Relaxed structures: WMo3O12

Shear strain was applied to WMo3O12 between [100] and [001]. The strain is the decrease of the right angle between them, in hundredths of a radian. Indices refer to the conventional cell of the ordered crystal (Pm). Only the atoms relaxed in the strained cells.

WMo3O12 (Pm), +1.8% shear strain between [100] and [001], relaxed in rev-vdW-DF2 (VASP):
{"group": "Pm", "cell": {"a": 3.869, "b": 3.722, "c": 14.167, "beta": 90.92}, "sites": [["Mo", "1a", 0.5673, 0, 0.6024], ["Mo", "1b", 0.0609, 0.5, 0.8961], ["Mo", "1b", 0.4343, 0.5, 0.3966], ["O", "1a", 0.0198, 0, 0.5863], ["O", "1a", 0.4791, 0, 0.0861], ["O", "1a", 0.5014, 0, 0.4345], ["O", "1a", 0.534, 0, 0.7209], ["O", "1a", 0.9754, 0, 0.224], ["O", "1a", 0.9944, 0, 0.934], ["O", "1b", 0.0235, 0.5, 0.7778], ["O", "1b", 0.4662, 0.5, 0.2784], ["O", "1b", 0.5001, 0.5, 0.5659], ["O", "1b", 0.5147, 0.5, 0.9137], ["O", "1b", 0.9817, 0.5, 0.4136], ["O", "1b", 0.9989, 0.5, 0.0663], ["W", "1a", 0.9481, 0, 0.1034]]}

WMo3O12 (Pm), +3.6% shear strain between [100] and [001], relaxed in rev-vdW-DF2 (VASP):
{"group": "Pm", "cell": {"a": 3.869, "b": 3.722, "c": 14.168, "beta": 91.95}, "sites": [["Mo", "1a", 0.5688, 0, 0.6025], ["Mo", "1b", 0.0596, 0.5, 0.8963], ["Mo", "1b", 0.4334, 0.5, 0.3965], ["O", "1a", 0.0207, 0, 0.5867], ["O", "1a", 0.4792, 0, 0.0858], ["O", "1a", 0.5006, 0, 0.4346], ["O", "1a", 0.5389, 0, 0.7209], ["O", "1a", 0.9802, 0, 0.224], ["O", "1a", 0.9928, 0, 0.9338], ["O", "1b", 0.0187, 0.5, 0.7778], ["O", "1b", 0.462, 0.5, 0.2784], ["O", "1b", 0.5016, 0.5, 0.5657], ["O", "1b", 0.5139, 0.5, 0.9142], ["O", "1b", 0.9815, 0.5, 0.4131], ["O", "1b", 0.9997, 0.5, 0.0665], ["W", "1a", 0.9485, 0, 0.1033]]}

WMo3O12 (Pm), +5.4% shear strain between [100] and [001], relaxed in rev-vdW-DF2 (VASP):
{"group": "Pm", "cell": {"a": 3.87, "b": 3.722, "c": 14.17, "beta": 92.98}, "sites": [["Mo", "1a", 0.5701, 0, 0.6026], ["Mo", "1b", 0.0582, 0.5, 0.8963], ["Mo", "1b", 0.4325, 0.5, 0.3965], ["O", "1a", 0.0213, 0, 0.5873], ["O", "1a", 0.4794, 0, 0.0853], ["O", "1a", 0.4999, 0, 0.4348], ["O", "1a", 0.5439, 0, 0.7211], ["O", "1a", 0.9849, 0, 0.2238], ["O", "1a", 0.9912, 0, 0.9336], ["O", "1b", 0.0008, 0.5, 0.0665], ["O", "1b", 0.0138, 0.5, 0.7778], ["O", "1b", 0.4577, 0.5, 0.2784], ["O", "1b", 0.5027, 0.5, 0.5657], ["O", "1b", 0.5131, 0.5, 0.9146], ["O", "1b", 0.9813, 0.5, 0.4127], ["W", "1a", 0.9491, 0, 0.103]]}
